Relaxed structures: Hg2ZnSe3

Hydrostatic pressure was applied to Hg2ZnSe3. The atoms and the lattice relaxed at each pressure.

Hg2ZnSe3 (P3m1), relaxed in PBEsol (our DFT code):
{"group": "P3m1", "cell": {"a": 4.21, "c": 10.394}, "sites": [["Hg", "1a", 0, 0, 0.012], ["Hg", "1c", "2/3", "1/3", 0.6617], ["Se", "1a", 0, 0, 0.2657], ["Se", "1b", "1/3", "2/3", 0.5655], ["Se", "1c", "2/3", "1/3", 0.9139], ["Zn", "1b", "1/3", "2/3", 0.3312]]}

Hg2ZnSe3 (P3m1), relaxed in SOGGA (VASP):
{"group": "P3m1", "cell": {"a": 4.199, "c": 10.367}, "sites": [["Hg", "1a", 0, 0, 0.0123], ["Hg", "1c", "2/3", "1/3", 0.6617], ["Se", "1a", 0, 0, 0.266], ["Se", "1b", "1/3", "2/3", 0.5653], ["Se", "1c", "2/3", "1/3", 0.914], ["Zn", "1b", "1/3", "2/3", 0.3308]]}

Hg2ZnSe3 (P3m1), relaxed in HSEsol (our DFT code):
{"group": "P3m1", "cell": {"a": 4.196, "c": 10.33}, "sites": [["Hg", "1a", 0, 0, 0.0109], ["Hg", "1c", "2/3", "1/3", 0.6617], ["Se", "1a", 0, 0, 0.2647], ["Se", "1b", "1/3", "2/3", 0.5668], ["Se", "1c", "2/3", "1/3", 0.9145], ["Zn", "1b", "1/3", "2/3", 0.3314]]}

Hg2ZnSe3 (P3m1), at 2 GPa, relaxed in PBEsol (our DFT code):
{"group": "P3m1", "cell": {"a": 4.157, "c": 10.303}, "sites": [["Hg", "1a", 0, 0, 0.0132], ["Hg", "1c", "2/3", "1/3", 0.6622], ["Se", "1a", 0, 0, 0.2663], ["Se", "1b", "1/3", "2/3", 0.5644], ["Se", "1c", "2/3", "1/3", 0.9136], ["Zn", "1b", "1/3", "2/3", 0.3303]]}

Hg2ZnSe3 (P3m1), at 2 GPa, relaxed in SOGGA (VASP):
{"group": "P3m1", "cell": {"a": 4.147, "c": 10.28}, "sites": [["Hg", "1a", 0, 0, 0.0135], ["Hg", "1c", "2/3", "1/3", 0.6621], ["Se", "1a", 0, 0, 0.2665], ["Se", "1b", "1/3", "2/3", 0.5642], ["Se", "1c", "2/3", "1/3", 0.9136], ["Zn", "1b", "1/3", "2/3", 0.3301]]}

Hg2ZnSe3 (P3m1), at 2 GPa, relaxed in LDA (GPAW):
{"group": "P3m1", "cell": {"a": 4.111, "c": 10.217}, "sites": [["Hg", "1a", 0, 0, 0.0142], ["Hg", "1c", "2/3", "1/3", 0.6622], ["Se", "1a", 0, 0, 0.267], ["Se", "1b", "1/3", "2/3", 0.5631], ["Se", "1c", "2/3", "1/3", 0.9133], ["Zn", "1b", "1/3", "2/3", 0.3301]]}

Hg2ZnSe3 (P3m1), at 2 GPa, relaxed in r2SCAN (our DFT code):
{"group": "P3m1", "cell": {"a": 4.18, "c": 10.404}, "sites": [["Hg", "1a", 0, 0, 0.0138], ["Hg", "1c", "2/3", "1/3", 0.6626], ["Se", "1a", 0, 0, 0.266], ["Se", "1b", "1/3", "2/3", 0.5636], ["Se", "1c", "2/3", "1/3", 0.9131], ["Zn", "1b", "1/3", "2/3", 0.3309]]}

Hg2ZnSe3 (P3m1), at 2 GPa, relaxed in HSE06 (our DFT code):
{"group": "P3m1", "cell": {"a": 4.197, "c": 10.355}, "sites": [["Hg", "1a", 0, 0, 0.0115], ["Hg", "1c", "2/3", "1/3", 0.662], ["Se", "1a", 0, 0, 0.265], ["Se", "1b", "1/3", "2/3", 0.5662], ["Se", "1c", "2/3", "1/3", 0.9143], ["Zn", "1b", "1/3", "2/3", 0.3311]]}

Hg2ZnSe3 (P3m1), at 2 GPa, relaxed in HSEsol (our DFT code):
{"group": "P3m1", "cell": {"a": 4.148, "c": 10.241}, "sites": [["Hg", "1a", 0, 0, 0.0119], ["Hg", "1c", "2/3", "1/3", 0.662], ["Se", "1a", 0, 0, 0.2653], ["Se", "1b", "1/3", "2/3", 0.5659], ["Se", "1c", "2/3", "1/3", 0.9142], ["Zn", "1b", "1/3", "2/3", 0.3307]]}

Hg2ZnSe3 (P3m1), at 4 GPa, relaxed in PBEsol (our DFT code):
{"group": "P3m1", "cell": {"a": 4.11, "c": 10.229}, "sites": [["Hg", "1a", 0, 0, 0.0144], ["Hg", "1c", "2/3", "1/3", 0.6627], ["Se", "1a", 0, 0, 0.2667], ["Se", "1b", "1/3", "2/3", 0.5634], ["Se", "1c", "2/3", "1/3", 0.9132], ["Zn", "1b", "1/3", "2/3", 0.3296]]}

Hg2ZnSe3 (P3m1), at 4 GPa, relaxed in SOGGA (VASP):
{"group": "P3m1", "cell": {"a": 4.102, "c": 10.21}, "sites": [["Hg", "1a", 0, 0, 0.0147], ["Hg", "1c", "2/3", "1/3", 0.6626], ["Se", "1a", 0, 0, 0.267], ["Se", "1b", "1/3", "2/3", 0.5631], ["Se", "1c", "2/3", "1/3", 0.9133], ["Zn", "1b", "1/3", "2/3", 0.3293]]}

Hg2ZnSe3 (P3m1), at 4 GPa, relaxed in LDA (GPAW):
{"group": "P3m1", "cell": {"a": 4.067, "c": 10.155}, "sites": [["Hg", "1a", 0, 0, 0.0154], ["Hg", "1c", "2/3", "1/3", 0.6627], ["Se", "1a", 0, 0, 0.2674], ["Se", "1b", "1/3", "2/3", 0.5621], ["Se", "1c", "2/3", "1/3", 0.9129], ["Zn", "1b", "1/3", "2/3", 0.3294]]}

Hg2ZnSe3 (P3m1), at 4 GPa, relaxed in r2SCAN (our DFT code):
{"group": "P3m1", "cell": {"a": 4.132, "c": 10.334}, "sites": [["Hg", "1a", 0, 0, 0.0151], ["Hg", "1c", "2/3", "1/3", 0.6632], ["Se", "1a", 0, 0, 0.2663], ["Se", "1b", "1/3", "2/3", 0.5625], ["Se", "1c", "2/3", "1/3", 0.9127], ["Zn", "1b", "1/3", "2/3", 0.3303]]}

Hg2ZnSe3 (P3m1), at 4 GPa, relaxed in HSE06 (our DFT code):
{"group": "P3m1", "cell": {"a": 4.151, "c": 10.273}, "sites": [["Hg", "1a", 0, 0, 0.0125], ["Hg", "1c", "2/3", "1/3", 0.6623], ["Se", "1a", 0, 0, 0.2654], ["Se", "1b", "1/3", "2/3", 0.5653], ["Se", "1c", "2/3", "1/3", 0.914], ["Zn", "1b", "1/3", "2/3", 0.3304]]}

Hg2ZnSe3 (P3m1), at 4 GPa, relaxed in HSEsol (our DFT code):
{"group": "P3m1", "cell": {"a": 4.106, "c": 10.168}, "sites": [["Hg", "1a", 0, 0, 0.013], ["Hg", "1c", "2/3", "1/3", 0.6624], ["Se", "1a", 0, 0, 0.2657], ["Se", "1b", "1/3", "2/3", 0.5649], ["Se", "1c", "2/3", "1/3", 0.9139], ["Zn", "1b", "1/3", "2/3", 0.33]]}

Hg2ZnSe3 (P3m1), at 8 GPa, relaxed in PBEsol (our DFT code):
{"group": "P3m1", "cell": {"a": 4.029, "c": 10.128}, "sites": [["Hg", "1a", 0, 0, 0.0168], ["Hg", "1c", "2/3", "1/3", 0.6639], ["Se", "1a", 0, 0, 0.2672], ["Se", "1b", "1/3", "2/3", 0.5612], ["Se", "1c", "2/3", "1/3", 0.9124], ["Zn", "1b", "1/3", "2/3", 0.3286]]}

Hg2ZnSe3 (P3m1), at 8 GPa, relaxed in SOGGA (VASP):
{"group": "P3m1", "cell": {"a": 4.022, "c": 10.113}, "sites": [["Hg", "1a", 0, 0, 0.0171], ["Hg", "1c", "2/3", "1/3", 0.6638], ["Se", "1a", 0, 0, 0.2675], ["Se", "1b", "1/3", "2/3", 0.5609], ["Se", "1c", "2/3", "1/3", 0.9124], ["Zn", "1b", "1/3", "2/3", 0.3283]]}

Hg2ZnSe3 (P3m1), at 8 GPa, relaxed in LDA (GPAW):
{"group": "P3m1", "cell": {"a": 3.99, "c": 10.071}, "sites": [["Hg", "1a", 0, 0, 0.0178], ["Hg", "1c", "2/3", "1/3", 0.664], ["Se", "1a", 0, 0, 0.2678], ["Se", "1b", "1/3", "2/3", 0.5599], ["Se", "1c", "2/3", "1/3", 0.912], ["Zn", "1b", "1/3", "2/3", 0.3286]]}

Hg2ZnSe3 (P3m1), at 8 GPa, relaxed in r2SCAN (our DFT code):
{"group": "P3m1", "cell": {"a": 4.047, "c": 10.232}, "sites": [["Hg", "1a", 0, 0, 0.0175], ["Hg", "1c", "2/3", "1/3", 0.6645], ["Se", "1a", 0, 0, 0.2665], ["Se", "1b", "1/3", "2/3", 0.5604], ["Se", "1c", "2/3", "1/3", 0.9118], ["Zn", "1b", "1/3", "2/3", 0.3294]]}

Hg2ZnSe3 (P3m1), at 8 GPa, relaxed in HSE06 (our DFT code):
{"group": "P3m1", "cell": {"a": 4.071, "c": 10.15}, "sites": [["Hg", "1a", 0, 0, 0.0146], ["Hg", "1c", "2/3", "1/3", 0.6632], ["Se", "1a", 0, 0, 0.2661], ["Se", "1b", "1/3", "2/3", 0.5634], ["Se", "1c", "2/3", "1/3", 0.9133], ["Zn", "1b", "1/3", "2/3", 0.3293]]}

Hg2ZnSe3 (P3m1), at 8 GPa, relaxed in HSEsol (our DFT code):
{"group": "P3m1", "cell": {"a": 4.032, "c": 10.059}, "sites": [["Hg", "1a", 0, 0, 0.0151], ["Hg", "1c", "2/3", "1/3", 0.6633], ["Se", "1a", 0, 0, 0.2664], ["Se", "1b", "1/3", "2/3", 0.5631], ["Se", "1c", "2/3", "1/3", 0.9132], ["Zn", "1b", "1/3", "2/3", 0.329]]}
